Computed properties of GdTaSbO (P4/nmm)

GdTaSbO was derived from LaNbPO (P4/nmm) by replacing Nb by Ta, then replacing P by Sb, then replacing La by Gd.

PBEsol: plane-wave DFT (our DFT code), gave the structure
HSE06: hybrid DFT (our DFT code), relaxed for itself
SevenNet-l3i5: machine-learned potential, relaxed for itself

Computing times, on virtual CPUs of a shared AMD EPYC server
Method | k-points | One run
PBEsol (our DFT code) | 9×9×4 | 2 min on 1 CPU
r2SCAN (VASP) | 9×9×4 | not given
HSE06 (our DFT code) | 7×7×3 | 81 s on 12 CPUs
SevenNet-l3i5 | n/a | under 1 s on 1 CPU
One run is the wall time to compute the 8-atom cell from scratch, at fixed geometry with those k-points, plus any analysis of its bands, orbitals and charges, which differs between methods.

PBEsol: This metal's phonons change too much with the k-mesh or smearing to give. PBEsol: Without U the 4f levels lie too near the Fermi level. HSE06: An open 4f shell can settle in one of several states, which need not be the lowest. HSE06 tends to make a metal's bands too wide and its moments too large, so a GGA is often nearer to measurement. The density of states is a broadened average over interpolated bands, and can be 20% or more from the value at the Fermi level itself. Bulk GdTaSbO was computed with parallel spins. At its relaxed geometry under PBEsol, the lower of two antiparallel starts ends within 15 meV per magnetic atom, so the true order is left open.

The crystal is tetragonal (P4/nmm). Its primitive cell in POSCAR format:
GdTaSbO
1.0
3.9866 0 0
0 3.9866 0
0 0 9.7241
O Sb Ta Gd
2 2 2 2
Direct
0 0 0.5
0.5 0.5 0.5
0.5 0 0.7926
0 0.5 0.2074
0 0 0
0.5 0.5 0
0.5 0 0.3868
0 0.5 0.6132

Property | PBEsol | HSE06 | SevenNet-l3i5
Formation energy (eV/atom) | −1.669 | −1.706 | −1.408
Spin moment per atom (μB) | 1.73 | 1.69 | n/a
Volume per atom (Å³) | 19.32 | 19.93 | 20.39
Density of states at E_F (states/eV per atom) | 0.56 | 0.36 | n/a

It has no band gap in PBEsol, and the states at the Fermi level are mainly Ta d. It has none in HSE06 either.

At 0 K, PBEsol finds it unstable, with imaginary vibration at the zone centre (down to 70i cm⁻¹).